Relaxed structures: Hf3Mo2WC3N3

Biaxial strain was applied to Hf3Mo2WC3N3 in the (0001) plane. Positive strain is tensile. The atoms and the rest of the lattice relaxed, so that the only stress is the imposed one.

Hf3Mo2WC3N3 (P31m), -2% biaxial strain in the (0001) plane, relaxed in PBEsol (VASP):
{"group": "P31m", "cell": {"a": 5.041, "c": 5.773}, "sites": [["C", "3c", 0, 0.6673, 0.0191], ["Hf", "1a", 0, 0, 0.7493], ["Hf", "2b", "1/3", "2/3", 0.7493], ["Mo", "2b", "1/3", "2/3", 0.2482], ["N", "3c", 0, 0.6684, 0.4838], ["W", "1a", 0, 0, 0.2472]]}

Hf3Mo2WC3N3 (P31m), -1% biaxial strain in the (0001) plane, relaxed in PBEsol (VASP):
{"group": "P31m", "cell": {"a": 5.093, "c": 5.754}, "sites": [["C", "3c", 0, 0.6675, 0.019], ["Hf", "1a", 0, 0, 0.7493], ["Hf", "2b", "1/3", "2/3", 0.7494], ["Mo", "2b", "1/3", "2/3", 0.2482], ["N", "3c", 0, 0.6686, 0.4838], ["W", "1a", 0, 0, 0.2471]]}

Hf3Mo2WC3N3 (P31m), +1% biaxial strain in the (0001) plane, relaxed in PBEsol (VASP):
{"group": "P31m", "cell": {"a": 5.196, "c": 5.719}, "sites": [["C", "3c", 0, 0.668, 0.0189], ["Hf", "1a", 0, 0, 0.7492], ["Hf", "2b", "1/3", "2/3", 0.7497], ["Mo", "2b", "1/3", "2/3", 0.2481], ["N", "3c", 0, 0.6691, 0.4839], ["W", "1a", 0, 0, 0.2468]]}

Hf3Mo2WC3N3 (P31m), +2% biaxial strain in the (0001) plane, relaxed in PBEsol (VASP):
{"group": "P31m", "cell": {"a": 5.247, "c": 5.703}, "sites": [["C", "3c", 0, 0.6683, 0.0188], ["Hf", "1a", 0, 0, 0.7492], ["Hf", "2b", "1/3", "2/3", 0.7498], ["Mo", "2b", "1/3", "2/3", 0.2481], ["N", "3c", 0, 0.6694, 0.484], ["W", "1a", 0, 0, 0.2467]]}

Hf3Mo2WC3N3 (P31m), +2% biaxial strain in the (0001) plane, other dimensions held, relaxed in PBEsol (VASP):
{"group": "P31m", "cell": {"a": 5.247, "c": 5.736}, "sites": [["C", "3c", 0, 0.6683, 0.0192], ["Hf", "1a", 0, 0, 0.7492], ["Hf", "2b", "1/3", "2/3", 0.7498], ["Mo", "2b", "1/3", "2/3", 0.248], ["N", "3c", 0, 0.6694, 0.4837], ["W", "1a", 0, 0, 0.2466]]}
